Pt9Ga2Sn (P-3m1)

This crystal was modelled from Pt3Al (Pm-3m) by replacing Al by Ga, then replacing 33.3% of the Ga by Sn in an ordered pattern.

VASP relaxed the cell in PBEsol, with PBE PAW potentials (Ga_d, Sn_d, Pt), a 450 eV cutoff, Gaussian smearing of 0.1 eV. A copy was also relaxed with the machine-learned potential PET-OMat-S.

Computing times, on virtual CPUs of a shared server
Method | k-points | One run
PBEsol (VASP) | 7×7×5 | 2.5 min on 2 CPUs
r2SCAN (VASP) | 7×7×5 | 2.1 min on 8 CPUs
PET-OMat-S | n/a | under 1 s on 1 CPU
One run is the wall time to compute the 12-atom cell from scratch, at fixed geometry with those k-points, plus any analysis of its bands, orbitals and charges, which differs between methods.

The density of states is a broadened average over interpolated bands, and can be 20% or more from the value at the Fermi level itself.

data_Pt9Ga2Sn
_symmetry_space_group_name_H-M 'P-3m1'
_symmetry_Int_Tables_number 164
_cell_length_a 5.561
_cell_length_b 5.561
_cell_length_c 6.798
_cell_angle_alpha 90
_cell_angle_beta 90
_cell_angle_gamma 120
loop_
_atom_site_label
_atom_site_fract_x
_atom_site_fract_y
_atom_site_fract_z
Sn1 0 0 0
Ga1 0.6667 0.3333 0.3305
Pt1 0 0.5 0
Pt2 0.1684 0.3368 0.3379

At 0 K, PET-OMat-S finds it unstable, with imaginary vibration at the zone centre (down to 31i cm⁻¹).

Property | Method and value
Formation energy (eV/atom) | PBEsol gives −0.437, PET-OMat-S gives −0.415
Volume per atom (Å³) | PBEsol gives 15.17, PET-OMat-S gives 15.79
Bulk modulus (GPa) | PET-OMat-S gives 200
Density of states within 0.4 eV of E_F (states/eV per atom) | PBEsol gives 0.48

It has no band gap in PBEsol, and the states at the Fermi level are mainly Pt d.